ScAl3Ge2Se2 (I4/mmm)

This crystal was built from Sc2GeSe (Pmmn) by rearranging the Ge and Se atoms into a pattern of space group P4/mmm, then replacing 75% of the Sc by Al in an ordered pattern.

How was it computed?
r2SCAN: meta-GGA DFT (VASP), gave the structure
PBEsol: plane-wave DFT (GPAW), relaxed for itself
SevenNet-0: machine-learned potential, relaxed for itself

Computing times, on virtual CPUs of a shared Intel Xeon server
Method | k-points | One run
r2SCAN (VASP) | 7×7×7 | not given
PBEsol (GPAW) | 7×7×7 | 6.5 min on 2 CPUs
SevenNet-0 | n/a | under 1 s on 1 CPU
One run is the wall time to compute the 8-atom cell from scratch, at fixed geometry with those k-points, plus any analysis of its bands, orbitals and charges, which differs between methods.

The density of states is a broadened average over interpolated bands, and can be 20% or more from the value at the Fermi level itself.

Where are the atoms?
The crystal is tetragonal (I4/mmm). Its primitive cell in extended XYZ format, in Å:
8
Lattice="3.8867 0 -3.8096 -3.8096 0 -3.8867 0.0385 5.3209 -3.8481" pbc="T T T"
Al 0.029 0 -2.897
Al 0.068 0 -6.746
Al 1.972 2.66 -4.802
Sc -1.876 2.66 -4.841
Ge 0.068 2.66 -6.746
Ge 0.029 2.66 -2.897
Se -1.837 5.263 -8.689
Se 1.972 0.058 -4.802

What does the calculation predict?
Property | Method and value
Formation energy (eV/atom) | r2SCAN gives −0.411, PBEsol gives −0.399, SevenNet-0 gives −0.424
Volume per atom (Å³) | r2SCAN gives 19.70, PBEsol gives 19.43, SevenNet-0 gives 19.65
Bulk modulus (GPa) | r2SCAN gives 75, PBEsol gives 76
Density of states within 0.4 eV of E_F (states/eV per atom) | r2SCAN gives 0.28, PBEsol gives 0.31

It has no band gap in r2SCAN.

What is known of its stability?
At 0 K, PBEsol in the program VASP finds it unstable, with imaginary vibration at the zone centre (down to 67i cm⁻¹). Its r2SCAN energy of mixing from Sc2GeSe and Al2GeSe in the P4/mmm structure is +87 meV/atom.